Relaxed structures: C4H2N10O7

Hydrostatic pressure was applied to C4H2N10O7. The atoms and the lattice relaxed at each pressure.

C4H2N10O7 (Pc), relaxed in rVV10:
{"group": "Pc", "cell": {"a": 7.814, "b": 8.203, "c": 8.749, "beta": 118.06}, "sites": [["C", "2a", 0.0905, 0.3504, 0.7188], ["C", "2a", 0.2469, 0.2656, 0.8591], ["C", "2a", 0.4802, 0.214, 0.3191], ["C", "2a", 0.6271, 0.1155, 0.4556], ["H", "2a", 0.0211, 0.4726, 0.3551], ["H", "2a", 0.7005, 0.0489, 0.8061], ["N", "2a", 0.0651, 0.2845, 0.5713], ["N", "2a", 0.3158, 0.1513, 0.7988], ["N", "2a", 0.3161, 0.2965, 0.0395], ["N", "2a", 0.4134, 0.3229, 0.3907], ["N", "2a", 0.4241, 0.1855, 0.147], ["N", "2a", 0.6456, 0.1634, 0.6063], ["N", "2a", 0.731, 0.0053, 0.9285], ["N", "2a", 0.8217, 0.4565, 0.0975], ["N", "2a", 0.895, 0.0762, 0.0615], ["N", "2a", 0.9854, 0.4765, 0.7364], ["O", "2a", 0.2069, 0.1605, 0.6227], ["O", "2a", 0.26, 0.4288, 0.0749], ["O", "2a", 0.512, 0.2938, 0.5656], ["O", "2a", 0.7363, 0.3507, 0.1364], ["O", "2a", 0.7772, 0.4925, 0.4506], ["O", "2a", 0.9446, 0.0344, 0.2123], ["O", "2a", 0.978, 0.1775, 0.0139]]}

C4H2N10O7 (Pc), at 1.5 GPa, relaxed in rVV10:
{"group": "Pc", "cell": {"a": 7.702, "b": 7.985, "c": 8.555, "beta": 118.52}, "sites": [["C", "2a", 0.0854, 0.3515, 0.7087], ["C", "2a", 0.2471, 0.2657, 0.8519], ["C", "2a", 0.4789, 0.2121, 0.3228], ["C", "2a", 0.6314, 0.1155, 0.4656], ["H", "2a", 0.0178, 0.4645, 0.3483], ["H", "2a", 0.7057, 0.0576, 0.8163], ["N", "2a", 0.0578, 0.2839, 0.557], ["N", "2a", 0.3171, 0.2961, 0.0366], ["N", "2a", 0.3175, 0.1498, 0.7898], ["N", "2a", 0.4099, 0.3253, 0.3931], ["N", "2a", 0.4226, 0.1802, 0.1471], ["N", "2a", 0.6522, 0.1694, 0.619], ["N", "2a", 0.7382, 0.0086, 0.9411], ["N", "2a", 0.81, 0.4531, 0.0849], ["N", "2a", 0.9071, 0.0772, 0.0788], ["N", "2a", 0.9779, 0.4795, 0.7274], ["O", "2a", 0.2038, 0.1582, 0.609], ["O", "2a", 0.2628, 0.433, 0.0727], ["O", "2a", 0.5137, 0.3011, 0.5737], ["O", "2a", 0.7225, 0.3452, 0.1242], ["O", "2a", 0.7634, 0.4944, 0.4342], ["O", "2a", 0.9588, 0.0313, 0.2329], ["O", "2a", 0.9929, 0.1816, 0.0325]]}

C4H2N10O7 (Pc), at 1.5 GPa, relaxed in r2SCAN+D3(BJ):
{"group": "Pc", "cell": {"a": 7.636, "b": 7.971, "c": 8.501, "beta": 117.93}, "sites": [["C", "2a", 0.087, 0.3501, 0.7115], ["C", "2a", 0.2472, 0.2647, 0.8541], ["C", "2a", 0.4793, 0.2138, 0.3219], ["C", "2a", 0.6303, 0.117, 0.4631], ["H", "2a", 0.0169, 0.4676, 0.3494], ["H", "2a", 0.7045, 0.0553, 0.8141], ["N", "2a", 0.0616, 0.2813, 0.5619], ["N", "2a", 0.3163, 0.1489, 0.7912], ["N", "2a", 0.3164, 0.2957, 0.0376], ["N", "2a", 0.4118, 0.3261, 0.3938], ["N", "2a", 0.4229, 0.1821, 0.1469], ["N", "2a", 0.6496, 0.1714, 0.6152], ["N", "2a", 0.736, 0.0074, 0.9381], ["N", "2a", 0.8154, 0.4549, 0.0886], ["N", "2a", 0.9021, 0.0758, 0.0734], ["N", "2a", 0.98, 0.4783, 0.7293], ["O", "2a", 0.2051, 0.1574, 0.6136], ["O", "2a", 0.2603, 0.43, 0.0728], ["O", "2a", 0.5138, 0.3014, 0.5712], ["O", "2a", 0.7278, 0.3482, 0.127], ["O", "2a", 0.7713, 0.4931, 0.4402], ["O", "2a", 0.9517, 0.0308, 0.2253], ["O", "2a", 0.9874, 0.179, 0.0275]]}

C4H2N10O7 (Pc), at 3 GPa, relaxed in rVV10:
{"group": "Pc", "cell": {"a": 7.584, "b": 7.876, "c": 8.41, "beta": 118.27}, "sites": [["C", "2a", 0.0842, 0.3506, 0.7029], ["C", "2a", 0.2484, 0.2646, 0.848], ["C", "2a", 0.4781, 0.2129, 0.3251], ["C", "2a", 0.6318, 0.1168, 0.4713], ["H", "2a", 0.0167, 0.4619, 0.3447], ["H", "2a", 0.7061, 0.0631, 0.8224], ["N", "2a", 0.0558, 0.2812, 0.5491], ["N", "2a", 0.3174, 0.2953, 0.0347], ["N", "2a", 0.3202, 0.1471, 0.7851], ["N", "2a", 0.4082, 0.3301, 0.3944], ["N", "2a", 0.4233, 0.1783, 0.1477], ["N", "2a", 0.6534, 0.1752, 0.626], ["N", "2a", 0.7393, 0.0107, 0.9483], ["N", "2a", 0.806, 0.4521, 0.078], ["N", "2a", 0.9115, 0.0764, 0.0882], ["N", "2a", 0.9755, 0.4801, 0.7222], ["O", "2a", 0.0001, 0.1824, 0.0428], ["O", "2a", 0.2045, 0.1543, 0.6018], ["O", "2a", 0.2607, 0.4336, 0.0706], ["O", "2a", 0.5136, 0.3091, 0.5781], ["O", "2a", 0.7162, 0.3431, 0.1175], ["O", "2a", 0.7595, 0.4947, 0.4251], ["O", "2a", 0.9639, 0.0268, 0.2437]]}

C4H2N10O7 (Pc), at 3 GPa, relaxed in r2SCAN+D3(BJ):
{"group": "Pc", "cell": {"a": 7.509, "b": 7.859, "c": 8.354, "beta": 117.76}, "sites": [["C", "2a", 0.0856, 0.3496, 0.7058], ["C", "2a", 0.2484, 0.2637, 0.85], ["C", "2a", 0.4781, 0.2138, 0.3242], ["C", "2a", 0.6311, 0.1177, 0.469], ["H", "2a", 0.0167, 0.4636, 0.3461], ["H", "2a", 0.705, 0.0614, 0.8197], ["N", "2a", 0.0589, 0.2792, 0.5536], ["N", "2a", 0.3173, 0.2949, 0.0358], ["N", "2a", 0.3183, 0.146, 0.7861], ["N", "2a", 0.4094, 0.3297, 0.3951], ["N", "2a", 0.4231, 0.1795, 0.1472], ["N", "2a", 0.6514, 0.1763, 0.6226], ["N", "2a", 0.7377, 0.0098, 0.945], ["N", "2a", 0.8105, 0.4534, 0.0822], ["N", "2a", 0.9072, 0.0762, 0.0825], ["N", "2a", 0.9777, 0.4799, 0.7244], ["O", "2a", 0.2046, 0.1536, 0.6058], ["O", "2a", 0.2603, 0.4312, 0.0711], ["O", "2a", 0.5137, 0.3081, 0.5759], ["O", "2a", 0.7209, 0.3453, 0.1209], ["O", "2a", 0.7658, 0.4938, 0.4314], ["O", "2a", 0.9579, 0.0282, 0.2363], ["O", "2a", 0.9948, 0.1811, 0.037]]}

C4H2N10O7 (Pc), at 6 GPa, relaxed in rVV10:
{"group": "Pc", "cell": {"a": 7.412, "b": 7.726, "c": 8.209, "beta": 117.63}, "sites": [["C", "2a", 0.0831, 0.3491, 0.6967], ["C", "2a", 0.2508, 0.2634, 0.8436], ["C", "2a", 0.476, 0.2134, 0.3277], ["C", "2a", 0.6322, 0.1188, 0.4778], ["H", "2a", 0.017, 0.4565, 0.341], ["H", "2a", 0.7057, 0.0704, 0.8283], ["N", "2a", 0.0543, 0.2771, 0.54], ["N", "2a", 0.3175, 0.294, 0.0328], ["N", "2a", 0.3244, 0.1434, 0.7796], ["N", "2a", 0.4045, 0.3356, 0.3959], ["N", "2a", 0.4238, 0.1752, 0.1483], ["N", "2a", 0.6554, 0.1835, 0.6344], ["N", "2a", 0.7408, 0.0124, 0.9556], ["N", "2a", 0.8015, 0.4512, 0.0712], ["N", "2a", 0.9164, 0.0753, 0.0975], ["N", "2a", 0.9731, 0.4812, 0.7172], ["O", "2a", 0.0078, 0.1845, 0.0531], ["O", "2a", 0.2066, 0.1486, 0.5936], ["O", "2a", 0.2575, 0.434, 0.069], ["O", "2a", 0.5131, 0.3195, 0.5835], ["O", "2a", 0.7092, 0.3392, 0.1105], ["O", "2a", 0.7542, 0.4927, 0.4159], ["O", "2a", 0.9697, 0.0204, 0.2546]]}

C4H2N10O7 (Pc), at 6 GPa, relaxed in r2SCAN+D3(BJ):
{"group": "Pc", "cell": {"a": 7.327, "b": 7.718, "c": 8.146, "beta": 117.28}, "sites": [["C", "2a", 0.0846, 0.3486, 0.6982], ["C", "2a", 0.2508, 0.2624, 0.8449], ["C", "2a", 0.4759, 0.214, 0.3274], ["C", "2a", 0.6316, 0.1191, 0.4767], ["H", "2a", 0.0171, 0.4579, 0.3412], ["H", "2a", 0.7045, 0.0692, 0.8268], ["N", "2a", 0.0571, 0.2756, 0.5431], ["N", "2a", 0.3177, 0.2936, 0.0337], ["N", "2a", 0.3222, 0.1419, 0.7799], ["N", "2a", 0.4058, 0.3351, 0.3972], ["N", "2a", 0.4236, 0.1762, 0.1481], ["N", "2a", 0.6535, 0.184, 0.6324], ["N", "2a", 0.7394, 0.0121, 0.9539], ["N", "2a", 0.8048, 0.4524, 0.0733], ["N", "2a", 0.9132, 0.0754, 0.094], ["N", "2a", 0.9752, 0.4814, 0.7178], ["O", "2a", 0.0039, 0.1832, 0.0494], ["O", "2a", 0.206, 0.1479, 0.5964], ["O", "2a", 0.2578, 0.4317, 0.0692], ["O", "2a", 0.5132, 0.3182, 0.5822], ["O", "2a", 0.7126, 0.3419, 0.1121], ["O", "2a", 0.759, 0.492, 0.4199], ["O", "2a", 0.9652, 0.0222, 0.2498]]}

C4H2N10O7 (Pc), at 6 GPa, relaxed in HSE06+D3(BJ):
{"group": "Pc", "cell": {"a": 7.392, "b": 7.737, "c": 8.207, "beta": 117.91}, "sites": [["C", "2a", 0.0836, 0.351, 0.7001], ["C", "2a", 0.2491, 0.2641, 0.846], ["C", "2a", 0.4771, 0.2112, 0.3263], ["C", "2a", 0.6324, 0.1157, 0.4742], ["H", "2a", 0.0155, 0.4582, 0.3426], ["H", "2a", 0.7074, 0.068, 0.8253], ["N", "2a", 0.0575, 0.2793, 0.5468], ["N", "2a", 0.3184, 0.2939, 0.0349], ["N", "2a", 0.3184, 0.1461, 0.7797], ["N", "2a", 0.4082, 0.3286, 0.3974], ["N", "2a", 0.4213, 0.1765, 0.1464], ["N", "2a", 0.652, 0.1784, 0.6281], ["N", "2a", 0.7412, 0.0137, 0.9522], ["N", "2a", 0.8054, 0.4519, 0.0761], ["N", "2a", 0.9126, 0.0771, 0.0915], ["N", "2a", 0.9741, 0.4825, 0.7192], ["O", "2a", 0.0022, 0.1832, 0.0477], ["O", "2a", 0.2031, 0.1539, 0.5986], ["O", "2a", 0.2632, 0.4318, 0.0706], ["O", "2a", 0.5142, 0.3095, 0.5796], ["O", "2a", 0.7142, 0.3434, 0.1145], ["O", "2a", 0.759, 0.4945, 0.4238], ["O", "2a", 0.9644, 0.026, 0.2459]]}
